Relaxed structures: Ge2STe

In Ge2STe, every Ge atom was replaced by Cd, Sn or Pb. Each began in the structure of Ge2STe, and the atoms and the lattice relaxed within its symmetry.

Cd2STe (Cm), unstable to distortion according to a learned potential, relaxed in PBEsol (our DFT code):
{"group": "Cm", "cell": {"a": 7.332, "b": 3.916, "c": 7.262, "beta": 113.14}, "sites": [["Cd", "2a", 0.0331, 0, 0.0049], ["Cd", "2a", 0.4638, 0, 0.4633], ["S", "2a", 0.1934, 0.5, 0.2635], ["Te", "2a", 0.2466, 0, 0.7473]]}

Cd2STe (Cm), unstable to distortion according to a learned potential, relaxed in r2SCAN (our DFT code):
{"group": "Cm", "cell": {"a": 7.408, "b": 3.982, "c": 7.339, "beta": 113.35}, "sites": [["Cd", "2a", 0.0319, 0, 0.0039], ["Cd", "2a", 0.4659, 0, 0.464], ["S", "2a", 0.194, 0.5, 0.2626], ["Te", "2a", 0.2452, 0, 0.7485]]}

Sn2STe (Cm), relaxed in PBEsol (our DFT code):
{"group": "Cm", "cell": {"a": 7.39, "b": 4.264, "c": 7.317, "beta": 109.66}, "sites": [["S", "2a", 0.2293, 0.5, 0.2447], ["Sn", "2a", 0.4788, 0, 0.4669], ["Sn", "2a", 0.4973, 0.5, 0.0227], ["Te", "2a", 0.2316, 0, 0.7447]]}

Sn2STe (Cm), relaxed in r2SCAN (our DFT code):
{"group": "Cm", "cell": {"a": 7.845, "b": 4.302, "c": 7.341, "beta": 109.17}, "sites": [["S", "2a", 0.2666, 0.5, 0.2518], ["Sn", "2a", 0.4536, 0, 0.4642], ["Sn", "2a", 0.4669, 0.5, 0.0153], ["Te", "2a", 0.25, 0, 0.7477]]}

Sn2STe (Cm), relaxed in LDA (CP2K):
{"group": "Cm", "cell": {"a": 7.358, "b": 4.236, "c": 7.263, "beta": 109.65}, "sites": [["S", "2a", 0.229, 0.5, 0.2447], ["Sn", "2a", 0.4793, 0, 0.4675], ["Sn", "2a", 0.4975, 0.5, 0.0221], ["Te", "2a", 0.2313, 0, 0.7447]]}

Sn2STe (C2/m), held on the lattice of Ge2STe, relaxed in PBEsol (our DFT code):
{"group": "C2/m", "cell": {"a": 7.134, "b": 3.981, "c": 6.8, "beta": 109.28}, "sites": [["S", "2b", 0, 0.5, 0], ["Sn", "4i", 0.2396, 0, 0.2184], ["Te", "2c", 0, 0, 0.5]]}

Sn2STe (C2/m), held on the lattice of Ge2STe, relaxed in r2SCAN (our DFT code) (doubtful: it relaxed to a cell whose proportions differ from the given one's by over 8%):
{"group": "C2/m", "cell": {"a": 7.802, "b": 3.988, "c": 6.766, "beta": 107.94}, "sites": [["S", "2b", 0, 0.5, 0], ["Sn", "4i", 0.2389, 0, 0.2194], ["Te", "2c", 0, 0, 0.5]]}

Sn2STe (C2/m), held on the lattice of Ge2STe, relaxed in LDA (CP2K):
{"group": "C2/m", "cell": {"a": 7.137, "b": 3.958, "c": 6.738, "beta": 109.24}, "sites": [["S", "2b", 0, 0.5, 0], ["Sn", "4i", 0.2402, 0, 0.2194], ["Te", "2c", 0, 0, 0.5]]}
